Relaxed structures: CoPtNiSi3

In CoPtNiSi3, every Co atom was replaced by Fe, Pd or Ir. Each began in the structure of CoPtNiSi3, and the atoms and the lattice relaxed within its symmetry.

CoPtNiSi3 (Pmm2), unstable to distortion according to a learned potential, relaxed in PBEsol (our DFT code):
{"group": "Pmm2", "cell": {"a": 3.741, "b": 3.782, "c": 5.687}, "sites": [["Co", "1d", 0.5, 0.5, 0.5306], ["Ni", "1a", 0, 0, 0.9706], ["Pt", "1b", 0, 0.5, 0.2484], ["Si", "1b", 0, 0.5, 0.75], ["Si", "1c", 0.5, 0, 0.2583], ["Si", "1c", 0.5, 0, 0.742]]}

CoPtNiSi3 (Pmm2), unstable to distortion according to a learned potential, relaxed in mBEEF (VASP):
{"group": "Pmm2", "cell": {"a": 3.702, "b": 3.767, "c": 5.669}, "sites": [["Co", "1d", 0.5, 0.5, 0.5305], ["Ni", "1a", 0, 0, 0.9714], ["Pt", "1b", 0, 0.5, 0.2461], ["Si", "1b", 0, 0.5, 0.7514], ["Si", "1c", 0.5, 0, 0.2611], ["Si", "1c", 0.5, 0, 0.7395]]}

FePtNiSi3 (Pmm2), relaxed in r2SCAN (VASP):
{"group": "Pmm2", "cell": {"a": 3.771, "b": 3.814, "c": 5.656}, "sites": [["Fe", "1d", 0.5, 0.5, 0.4783], ["Ni", "1a", 0, 0, 0.0227], ["Pt", "1c", 0.5, 0, 0.742], ["Si", "1b", 0, 0.5, 0.2523], ["Si", "1b", 0, 0.5, 0.7526], ["Si", "1c", 0.5, 0, 0.2521]]}

FePtNiSi3 (Pmm2), relaxed in mBEEF (VASP):
{"group": "Pmm2", "cell": {"a": 3.725, "b": 3.804, "c": 5.612}, "sites": [["Fe", "1d", 0.5, 0.5, 0.4788], ["Ni", "1a", 0, 0, 0.0201], ["Pt", "1c", 0.5, 0, 0.7397], ["Si", "1b", 0, 0.5, 0.2499], ["Si", "1b", 0, 0.5, 0.7568], ["Si", "1c", 0.5, 0, 0.2547]]}

PdPtNiSi3 (Pmm2), unstable to distortion according to a learned potential, relaxed in mBEEF (VASP):
{"group": "Pmm2", "cell": {"a": 3.17, "b": 4.049, "c": 6.58}, "sites": [["Ni", "1a", 0, 0, 0.9643], ["Pd", "1d", 0.5, 0.5, 0.5412], ["Pt", "1b", 0, 0.5, 0.1984], ["Si", "1b", 0, 0.5, 0.8179], ["Si", "1c", 0.5, 0, 0.2557], ["Si", "1c", 0.5, 0, 0.7225]]}

IrPtNiSi3 (Pmm2), held on the lattice of CoPtNiSi3, relaxed in PBEsol (our DFT code):
{"group": "Pmm2", "cell": {"a": 3.741, "b": 3.782, "c": 5.687}, "sites": [["Ir", "1d", 0.5, 0.5, 0.533], ["Ni", "1a", 0, 0, 0.9724], ["Pt", "1b", 0, 0.5, 0.2262], ["Si", "1b", 0, 0.5, 0.7732], ["Si", "1c", 0.5, 0, 0.2283], ["Si", "1c", 0.5, 0, 0.7668]]}

IrPtNiSi3 (Pmm2), held on the lattice of CoPtNiSi3, relaxed in r2SCAN (VASP):
{"group": "Pmm2", "cell": {"a": 3.725, "b": 3.796, "c": 5.729}, "sites": [["Ir", "1d", 0.5, 0.5, 0.5342], ["Ni", "1a", 0, 0, 0.9726], ["Pt", "1b", 0, 0.5, 0.2243], ["Si", "1b", 0, 0.5, 0.7752], ["Si", "1c", 0.5, 0, 0.2275], ["Si", "1c", 0.5, 0, 0.7663]]}

IrPtNiSi3 (Pmm2), held on the lattice of CoPtNiSi3, relaxed in mBEEF (VASP):
{"group": "Pmm2", "cell": {"a": 3.697, "b": 3.773, "c": 5.668}, "sites": [["Ir", "1d", 0.5, 0.5, 0.5314], ["Ni", "1a", 0, 0, 0.9733], ["Pt", "1b", 0, 0.5, 0.2252], ["Si", "1b", 0, 0.5, 0.7754], ["Si", "1c", 0.5, 0, 0.2298], ["Si", "1c", 0.5, 0, 0.7648]]}
